Tetragonal TiZnPb2 from first principles

TiZnPb2 was modelled from TiZnIn2 (P4/mmm) by replacing In by Pb.

Method
We optimised the atoms and lattice with plane-wave PBEsol in our DFT code, keeping the symmetry. For comparison we relaxed it with the hybrid HSE06 (our DFT code) and r2SCAN (our DFT code).

Computing times, on virtual CPUs of a shared AMD EPYC server
Method | k-points | One run
PBEsol (our DFT code) | 9×9×9 | 21 s on 1 CPU
r2SCAN (our DFT code) | 9×9×9 | 18 s on 1 CPU
TM (VASP) | 9×9×9 | not given
HSE06 (our DFT code) | 7×7×7 | 44 s on 2 CPUs
HSE03 (our DFT code) | 7×7×7 | 44 s on 2 CPUs
One run is the wall time to compute the 4-atom cell from scratch, at fixed geometry with those k-points, plus any analysis of its bands, orbitals and charges, which differs between methods.

The cell's proportions changed by 56% as it relaxed. HSE06 tends to make a metal's bands too wide and its moments too large, so a GGA is often nearer to measurement. The density of states is a broadened average over interpolated bands, and can be 20% or more from the value at the Fermi level itself.

Structure
The crystal is tetragonal (P4/mmm). Its primitive cell in extended XYZ format, in Å:
4
Lattice="5.1452 0 0 0 5.1452 0 0 0 3.2224" pbc="T T T"
Ti 0 0 0
Zn 2.573 2.573 0
Pb 0 2.573 1.611
Pb 2.573 0 1.611

Properties
Formation energy (eV/atom): PBEsol gives 0.142, HSE06 gives 0.169, r2SCAN gives 0.163
Volume per atom (Å³): PBEsol gives 21.33, HSE06 gives 21.97, r2SCAN gives 21.95
Bulk modulus (GPa): PBEsol gives 73, HSE06 gives 70, r2SCAN gives 70
Density of states at E_F (states/eV per atom): PBEsol gives 0.67, HSE06 gives 0.47, r2SCAN gives 0.59
Shear modulus (GPa): PBEsol gives 20, HSE06 gives 19, r2SCAN gives 18
Debye temperature from elasticity (K): PBEsol gives 169, HSE06 gives 167, r2SCAN gives 160

It has no band gap in PBEsol, and the states at the Fermi level are mainly Ti d. It has none in HSE06 or HSE03 either. The machine-learned potential SevenNet-l3i5 has no result, as it relaxes the crystal to another structure.

Stability
At 0 K, PBEsol finds it unstable, with imaginary vibration at the zone centre (down to 36i cm⁻¹). In PBEsol it is unstable against its elements.